Computed properties of PtRhCu2 (Cmmm)

PtRhCu2 was modelled from PtAgCu2 (Cmmm) by replacing Ag by Rh.

Structure relaxed by r2SCAN in our DFT code. Relaxed separately: the hybrid HSE06 (our DFT code).

Computing times, on virtual CPUs of a shared Intel Xeon server
Method | k-points | One run
r2SCAN (our DFT code) | 9×9×13 | 80 s on 1 CPU
r2SCAN (VASP) | 9×9×13 | not given
r2SCAN (our DFT code, second run) | 9×9×13 | 43 s on 1 CPU
OFR2 (VASP) | 9×9×13 | not given
HSE06 (our DFT code) | 7×7×11 | 74 s on 4 CPUs
HISS (our DFT code) | 7×7×11 | 70 s on 4 CPUs
One run is the wall time to compute the 4-atom cell from scratch, at fixed geometry with those k-points, plus any analysis of its bands, orbitals and charges, which differs between methods.

The plasma energy is the unscreened one, from the bands' slopes on the Fermi surface, which was sampled on a fine grid of its own, and not on the k-mesh. It is not the plasmon's energy, which is shifted by transitions between bands. Among metals that have been measured, Drude fits to optical data mostly come within 10% of such values for simple and noble metals. They are up to about 40% lower for transition metals and their compounds, and lower still for strongly correlated ones. The mean over directions is a root mean square. Spin-orbit coupling can matter with Pt: in tests on metals with 5d elements, it lowered the plasma energy by 5% typically and 17% at most. The product ρλ of resistivity and mean free path follows from the Fermi surface alone, which was sampled on a fine grid of its own, and not on the k-mesh. It assumes one mean free path λ for all electrons, and gives neither ρ nor λ by itself. The smaller it is, the less resistivity a thin film's or wire's surfaces add. As a guide to real films it is rough: among metals that have been measured, fits to resistivity against thickness match it for some, and are larger for most, at times tenfold. The mean over directions is a harmonic one. Spin-orbit coupling can matter with Pt: in tests on W and Pt, it raised ρλ by 10 to 25%. HSE06 tends to make a metal's bands too wide and its moments too large, so a GGA is often nearer to measurement.

Property | r2SCAN | HSE06
Formation energy (eV/atom) | 0.007 | 0.022
Volume per atom (Å³) | 13.14 | 13.27
Drude plasma energy (mean over directions), in eV | 6.11 | n/a
Resistivity times mean free path, ρλ (mean over directions), in 10⁻¹⁶ Ω m² | 6.05 | n/a

It has no band gap in r2SCAN, and the states at the Fermi level are mainly Rh d, Cu d and Pt d. It has none in HSE06 or HISS either.

At 0 K, PBEsol in our DFT code finds an imaginary vibration in a supercell of 180 atoms, which may only come from too few k-points, though HSE06 finds no imaginary vibration at the zone centre.

data_PtRhCu2
_symmetry_space_group_name_H-M 'Cmmm'
_symmetry_Int_Tables_number 65
_cell_length_a 5.445
_cell_length_b 7.148
_cell_length_c 2.7
_cell_angle_alpha 90
_cell_angle_beta 90
_cell_angle_gamma 90
loop_
_atom_site_label
_atom_site_fract_x
_atom_site_fract_y
_atom_site_fract_z
Cu1 0.25 0.25 0.5
Rh1 0 0.5 0
Pt1 0 0 0